Trigonal PdAg6Au2In3 from first principles

This crystal was modelled from PdNi6Cu2In3 (P3m1; itself made from Ni2In by substitution) by replacing Cu by Au, then replacing Ni by Ag.

VASP relaxed the cell in PBEsol, with PBE PAW potentials (Pd, Ag, In_d, Au), a 450 eV cutoff, Gaussian smearing of 0.1 eV. A copy was also relaxed with the machine-learned potential MACE-MPA-0.

Computing times, on virtual CPUs of a shared Intel Xeon server
Method | k-points | One run
PBEsol (VASP) | 9×9×3 | not given
r2SCAN (GPAW) | 9×9×3 | 6 min on 8 CPUs
TASK (VASP) | 9×9×3 | not given
MACE-MPA-0 | n/a | under 1 s on 1 CPU
One run is the wall time to compute the 12-atom cell from scratch, at fixed geometry with those k-points, plus any analysis of its bands, orbitals and charges, which differs between methods.

A machine-learned potential finds that this structure, once disturbed, distorts and gains at least 28 meV per atom. The density of states is a broadened average over interpolated bands, and can be 20% or more from the value at the Fermi level itself.

The crystal is trigonal (P3m1). Its primitive cell in extended XYZ format, in Å:
12
Lattice="4.6331 0 0 -2.3166 4.0124 0 0 0 11.4506" pbc="T T T"
Ag 0 2.675 2.819
Ag 0 2.675 0.077
Ag 0 0 3.775
Ag 2.317 1.337 1.818
Ag 0 2.675 8.619
Ag 0 2.675 5.684
Au 0 0 9.694
Au 2.317 1.337 7.537
Pd 0 0 0.998
In 2.317 1.337 4.605
In 0 0 6.849
In 2.317 1.337 10.504

Property | Method and value
Formation energy (eV/atom) | PBEsol gives −0.083, MACE-MPA-0 gives −0.080
Volume per atom (Å³) | PBEsol gives 17.74, MACE-MPA-0 gives 18.89
Density of states within 0.4 eV of E_F (states/eV per atom) | PBEsol gives 0.30

It has no band gap in PBEsol.

At 0 K, MACE-MPA-0 finds almost no stiffness against one strain.